Relaxed structures: GeSi2C3

One point defect at a time was put into GeSi2C3: Si vacancy (site 1 of 4); Si vacancy (site 3 of 4). The perfect cell has 36 atoms. Its lattice was held, and the atoms relaxed.

GeSi2C3 (Cm), relaxed in PBEsol (VASP):
{"group": "Cm", "cell": {"a": 20.487, "b": 2.576, "c": 6.038, "beta": 107.02}, "sites": [["C", "2a", 0.0315, 0, 0.0836], ["C", "2a", 0.066, 0, 0.3255], ["C", "2a", 0.1415, 0, 0.4197], ["C", "2a", 0.1696, 0.5, 0.9699], ["C", "2a", 0.1758, 0.5, 0.458], ["C", "2a", 0.1999, 0, 0.967], ["Ge", "2a", 0.0118, 0.5, 0.4826], ["Ge", "2a", 0.0706, 0.5, 0.9055], ["Si", "2a", 0.2745, 0.5, 0.55], ["Si", "2a", 0.2861, 0, 0.9185], ["Si", "2a", 0.3889, 0, 0.2298], ["Si", "2a", 0.4338, 0.5, 0.94]]}

A neutral Si vacancy (site 1 of 4) in GeSi2C3 (Cm), 36-atom cell, relaxed in PBEsol (VASP):
35
Lattice="2.0244 0 -5.689 0 -7.7284 0 -8.223 3.8642 -6.1086" pbc="T T T"
Si -4.837 0.036 -9.172
Si -4.837 2.541 -9.172
Si -4.909 -2.576 -9.06
Si -3.502 1.288 -5.985
Si -3.672 -3.884 -5.719
Si -6.962 -3.834 -5.671
C 1.302 -2.576 -5.654
Si -6.962 -1.318 -5.671
Si -3.672 -1.268 -5.719
Si -7.033 1.288 -5.743
C 1.374 -5.154 -5.619
C 1.374 0.001 -5.619
C -1.817 -3.873 -5.185
C -1.817 -1.279 -5.185
C -1.749 1.288 -5.212
C -1.126 -5.144 -5.014
C -1.18 -2.576 -5.023
C -1.126 -0.008 -5.014
C 0.322 -5.135 -4.661
C 0.259 -2.576 -4.695
C 0.322 -0.018 -4.661
Si -4.54 -5.196 -3.951
Si -4.54 0.044 -3.951
Ge 0.882 -6.44 -3.145
Ge 0.874 -3.836 -3.119
Ge 0.874 -1.316 -3.119
C -3.261 -5.17 -2.595
C -3.261 0.018 -2.595
C -3.203 -2.576 -2.502
C -2.805 -3.866 -2.257
C -2.805 -1.287 -2.257
C -2.73 1.288 -2.222
Ge -0.961 -3.876 -1.451
Ge -0.961 -1.276 -1.451
Ge -0.937 -6.44 -1.429

A neutral Si vacancy (site 3 of 4) in GeSi2C3 (Cm), 36-atom cell, relaxed in PBEsol (VASP):
35
Lattice="2.0244 0 -5.689 0 -7.7284 0 -8.223 3.8642 -6.1086" pbc="T T T"
Si -4.789 -2.503 -9.245
Si -4.876 0 -9.178
Si -4.789 2.503 -9.245
Si -3.555 -1.237 -5.874
Si -3.555 1.237 -5.874
Si -6.996 -3.864 -5.758
Si -7.045 -1.268 -5.733
Si -7.045 1.268 -5.733
C 1.297 -5.146 -5.591
C 1.297 -2.583 -5.591
C 1.344 0 -5.585
C -1.787 -3.864 -5.071
C -1.778 -1.272 -5.145
C -1.778 1.272 -5.145
C -1.173 -5.151 -4.935
C -1.173 -2.578 -4.935
C -1.113 0 -4.947
C 0.287 -5.147 -4.598
C 0.287 -2.581 -4.598
C 0.329 0 -4.587
Si -4.446 -5.079 -4.152
Si -4.446 -2.649 -4.152
Si -4.558 0 -3.937
Ge 0.905 -6.442 -3.037
Ge 0.815 -3.864 -3.042
Ge 0.905 -1.286 -3.037
C -3.263 -5.152 -2.663
C -3.263 -2.576 -2.663
C -3.262 0 -2.601
C -2.806 -3.864 -2.233
C -2.772 -1.295 -2.237
C -2.772 1.295 -2.237
Ge -1.001 -6.44 -1.395
Ge -1.059 -3.864 -1.384
Ge -1.001 -1.288 -1.395
